Relaxed structures: AsP

Sheets with different numbers of (100) layers were taken from layered AsP, stacked as in the bulk. Indices refer to the conventional cell of the ordered crystal (P21/m). On the hexagonal axes of the simpler crystal in which P and As aren't told apart, (100) is of the type {0001}. Each sheet stands free in vacuum, and its atoms and in-plane lattice relaxed.

AsP (P21/m), relaxed in r2SCAN+D3(BJ):
{"group": "P2_1/m", "cell": {"a": 4.506, "b": 3.418, "c": 5.941, "beta": 90.62}, "sites": [["As", "2e", 0.1581, 0.75, 0.0882], ["P", "2e", 0.1294, 0.25, 0.5809]]}

AsP (P21/m), relaxed in r2SCAN+D4:
{"group": "P2_1/m", "cell": {"a": 4.643, "b": 3.416, "c": 5.94, "beta": 90.61}, "sites": [["As", "2e", 0.1537, 0.75, 0.088], ["P", "2e", 0.1258, 0.25, 0.5811]]}

A sheet of AsP (P21/m), 1 layer, relaxed in r2SCAN+D3(BJ):
4
Lattice="5.9177 0 0 0 3.4046 0 0 0 14.4542" pbc="T T F"
As 0.509 2.553 6.509
P 3.436 0.851 6.643
P 2.482 2.553 7.811
As 5.409 0.851 7.945

A sheet of AsP (P21/m), 1 layer, relaxed in rVV10:
4
Lattice="6.0254 0 0 0 3.4618 0 0 0 14.4542" pbc="T T F"
As 0.522 2.596 6.493
P 3.495 0.865 6.634
P 2.53 2.596 7.82
As 5.503 0.865 7.962

A sheet of AsP (P21/m), 1 layer, relaxed in r2SCAN+D4:
4
Lattice="5.9193 0 0 0 3.4059 0 0 0 14.4542" pbc="T T F"
As 0.509 2.554 6.509
P 3.437 0.851 6.643
P 2.482 2.554 7.811
As 5.41 0.851 7.945

A sheet of AsP (P21/m), 2 layers, relaxed in r2SCAN+D3(BJ):
8
Lattice="5.9225 0 0 0 3.4069 0 0 0 18.906" pbc="T T F"
As 0.513 2.555 6.397
P 3.436 0.852 6.538
P 2.483 2.555 7.707
As 5.415 0.852 7.831
As 0.569 2.555 11.075
P 3.5 0.852 11.199
P 2.547 2.555 12.368
As 5.47 0.852 12.509

A sheet of AsP (P21/m), 2 layers, relaxed in rVV10:
8
Lattice="6.0435 0 0 0 3.4705 0 0 0 18.906" pbc="T T F"
As 0.525 2.603 6.401
P 3.499 0.868 6.548
P 2.534 2.603 7.734
As 5.516 0.868 7.867
As 0.59 2.603 11.039
P 3.572 0.868 11.172
P 2.607 2.603 12.358
As 5.581 0.868 12.505

A sheet of AsP (P21/m), 2 layers, relaxed in r2SCAN+D4:
8
Lattice="5.9262 0 0 0 3.4089 0 0 0 18.906" pbc="T T F"
As 0.513 2.557 6.38
P 3.437 0.852 6.521
P 2.484 2.557 7.689
As 5.417 0.852 7.814
As 0.57 2.557 11.092
P 3.504 0.852 11.217
P 2.55 2.557 12.385
As 5.474 0.852 12.526

A sheet of AsP (P21/m), 3 layers, relaxed in r2SCAN+D3(BJ):
12
Lattice="5.9248 0 0 0 3.4076 0 0 0 23.3579" pbc="T T F"
As 0.51 2.556 6.3
P 3.434 0.852 6.439
P 2.481 2.556 7.608
As 5.412 0.852 7.733
As 0.574 2.556 10.963
P 3.499 0.852 11.094
P 2.548 2.556 12.264
As 5.473 0.852 12.395
As 0.634 2.556 15.625
P 3.566 0.852 15.75
P 2.613 2.556 16.919
As 5.537 0.852 17.058

A sheet of AsP (P21/m), 3 layers, relaxed in rVV10:
12
Lattice="6.0521 0 0 0 3.4745 0 0 0 23.3579" pbc="T T F"
As 0.531 2.606 6.334
P 3.508 0.869 6.478
P 2.544 2.606 7.665
As 5.527 0.869 7.798
As 0.591 2.606 10.947
P 3.57 0.869 11.085
P 2.607 2.606 12.273
As 5.585 0.869 12.411
As 0.649 2.606 15.56
P 3.633 0.869 15.693
P 2.669 2.606 16.88
As 5.646 0.869 17.024

A sheet of AsP (P21/m), 3 layers, relaxed in r2SCAN+D4:
12
Lattice="5.9301 0 0 0 3.4112 0 0 0 23.3579" pbc="T T F"
As 0.513 2.558 6.268
P 3.439 0.853 6.406
P 2.485 2.558 7.575
As 5.419 0.853 7.7
As 0.574 2.558 10.964
P 3.502 0.853 11.094
P 2.55 2.558 12.263
As 5.478 0.853 12.394
As 0.633 2.558 15.658
P 3.567 0.853 15.783
P 2.613 2.558 16.952
As 5.54 0.853 17.09

A sheet of AsP (P21/m), 4 layers, relaxed in r2SCAN+D3(BJ):
16
Lattice="5.9268 0 0 0 3.4086 0 0 0 27.8097" pbc="T T F"
As 0.516 2.556 6.232
P 3.441 0.852 6.371
P 2.488 2.556 7.54
As 5.42 0.852 7.664
As 0.575 2.556 10.879
P 3.501 0.852 11.007
P 2.551 2.556 12.177
As 5.475 0.852 12.308
As 0.635 2.556 15.501
P 3.559 0.852 15.632
P 2.609 2.556 16.803
As 5.535 0.852 16.931
As 0.69 2.556 20.145
P 3.622 0.852 20.27
P 2.669 2.556 21.438
As 5.593 0.852 21.578

A sheet of AsP (P21/m), 4 layers, relaxed in rVV10:
16
Lattice="6.0576 0 0 0 3.4776 0 0 0 27.8097" pbc="T T F"
As 0.532 2.608 6.285
P 3.511 0.869 6.429
P 2.546 2.608 7.615
As 5.532 0.869 7.747
As 0.594 2.608 10.89
P 3.575 0.869 11.025
P 2.613 2.608 12.212
As 5.591 0.869 12.352
As 0.654 2.608 15.458
P 3.632 0.869 15.597
P 2.67 2.608 16.784
As 5.65 0.869 16.92
As 0.712 2.608 20.062
P 3.699 0.869 20.195
P 2.734 2.608 21.381
As 5.713 0.869 21.525

A sheet of AsP (P21/m), 4 layers, relaxed in r2SCAN+D4:
16
Lattice="5.9314 0 0 0 3.4111 0 0 0 27.8097" pbc="T T F"
As 0.522 2.558 6.145
P 3.449 0.853 6.284
P 2.495 2.558 7.452
As 5.43 0.853 7.577
As 0.577 2.558 10.846
P 3.506 0.853 10.975
P 2.554 2.558 12.145
As 5.482 0.853 12.277
As 0.633 2.558 15.533
P 3.56 0.853 15.665
P 2.608 2.558 16.835
As 5.537 0.853 16.963
As 0.684 2.558 20.233
P 3.619 0.853 20.357
P 2.665 2.558 21.526
As 5.592 0.853 21.665
